Crystal record: Lu2TiAlO6 (I4/m)

This crystal was derived from Lu2ScAlO6 (I4/m; itself made from LaAlO3 by substitution) by replacing Sc by Ti.

How was it computed?
GPAW relaxed the cell in PBEsol, with GPAW's PBE PAW data sets, plane waves to 800 eV, Gaussian smearing of 0.1 eV. A copy was also relaxed with the machine-learned potential MACE-MPA-0.

Computing times, on virtual CPUs of a shared server
Method | k-points | One run
PBEsol (GPAW) | 8×8×8 | 4.1 min on 8 CPUs
MACE-MPA-0 | n/a | under 1 s on 1 CPU
One run is the wall time to compute the 10-atom cell from scratch, at fixed geometry with those k-points, plus any analysis of its bands, orbitals and charges, which differs between methods.

A machine-learned potential finds that this structure, once disturbed, distorts and gains at least 160 meV per atom. The density of states is a broadened average over interpolated bands, and can be 20% or more from the value at the Fermi level itself. PBEsol often misses the gap of magnetic compounds like this one. The spins were started parallel, and another order may lie lower.

Where are the atoms?
The crystal is tetragonal (I4/m). Its primitive cell in extended XYZ format, in Å:
10
Lattice="-2.6241 2.6241 3.8049 2.6241 -2.6241 3.8049 2.6241 2.6241 -3.8049" pbc="T T T"
O -0.954 1.738 3.805
O 3.579 0.886 0
O 0.886 1.67 0
O 1.738 0.954 3.805
O 0 0 5.768
O 0 0 1.842
Al 0 0 0
Ti 0 0 3.805
Lu 0 2.624 1.902
Lu 2.624 0 1.902

What does the calculation predict?
Property | Method and value
Formation energy (eV/atom) | PBEsol gives −3.128, MACE-MPA-0 gives −3.318
Spin moment per atom (μB) | PBEsol gives 0.09
Volume per atom (Å³) | PBEsol gives 10.48, MACE-MPA-0 gives 10.57
Density of states at E_F (states/eV per atom) | PBEsol gives 0.51

It has no band gap in PBEsol, and the states at the Fermi level are mainly Ti d.

What is known of its stability?
At 0 K, MACE-MPA-0 finds it unstable, with imaginary vibration at the zone centre (down to 209i cm⁻¹).